Orthorhombic Ca2La3YO8 from first principles

This crystal was built from Mg2La3LuO8 (Amm2; itself made from MgLa2O4 by substitution) by replacing Lu by Y, then replacing Mg by Ca.

VASP relaxed the cell in PBEsol, with PBE PAW potentials (O, Ca_sv, Y_sv, La), a 520 eV cutoff, Gaussian smearing of 0.02 eV, at least 30 steps in each loop of a response to a field. That geometry also served for the hybrid HSE06 (VASP). A copy was also relaxed with the machine-learned potential MACE-MPA-0.

Computing times, on virtual CPUs of a shared Intel Xeon server
Method | k-points | One run
PBEsol (VASP) | 5×5×5 | 5.2 min on 2 CPUs
HSE06 (VASP) | 3×3×3 | 14 min on 16 CPUs
MACE-MPA-0 | n/a | under 1 s on 1 CPU
One run is the wall time to compute the 14-atom cell from scratch, at fixed geometry with those k-points, plus any analysis of its bands, orbitals and charges, which differs between methods.

A machine-learned potential finds that this structure, once disturbed, distorts and gains at least 296 meV per atom. Optical values are for the mean permittivity over polarisations, from direct transitions, broadened by 0.1 eV or more, and lack excitons, local fields and phonons. They have a k-mesh of their own (8×8×8), which can leave them a few per cent off. For HSE06 they come from the transitions of PBEsol, all moved by the difference between the direct gaps, which can jump by a few tenths of an eV where that gap changes its k-point or its bands. The onset of absorption is not the band gap. In tests on known crystals, it was typically 23% too low in PBEsol and 8% too low in r2SCAN, but 9% too high with the hybrid HSE06.

data_Ca2La3YO8
_symmetry_space_group_name_H-M 'Amm2'
_symmetry_Int_Tables_number 38
_cell_length_a 5.971
_cell_length_b 5.968
_cell_length_c 12.149
_cell_angle_alpha 90
_cell_angle_beta 90
_cell_angle_gamma 90
loop_
_atom_site_label
_atom_site_fract_x
_atom_site_fract_y
_atom_site_fract_z
O1 0.2579 0.257 0.4858
O2 0 0 0.8098
O3 0 0 0.189
O4 0.5 0 0.3122
O5 0.5 0 0.6999
Ca1 0 0 0.0029
Ca2 0.5 0 0.5097
La1 0 0 0.6435
La2 0 0 0.3689
La3 0.5 0 0.1439
Y1 0.5 0 0.877

Band gap (eV): PBEsol gives 2.44, HSE06 gives 3.98
Formation energy (eV/atom): PBEsol gives −3.029, MACE-MPA-0 gives −3.096
Volume per atom (Å³): PBEsol gives 15.46, MACE-MPA-0 gives 16.10
Onset of strong absorption (10 per μm), in eV: PBEsol gives 4.22, HSE06 gives 5.67

In PBEsol the gap is direct; the valence edge is mainly O p; the conduction edge is mainly La d.

At 0 K, MACE-MPA-0 finds it unstable, with imaginary vibration at the zone centre (down to 209i cm⁻¹).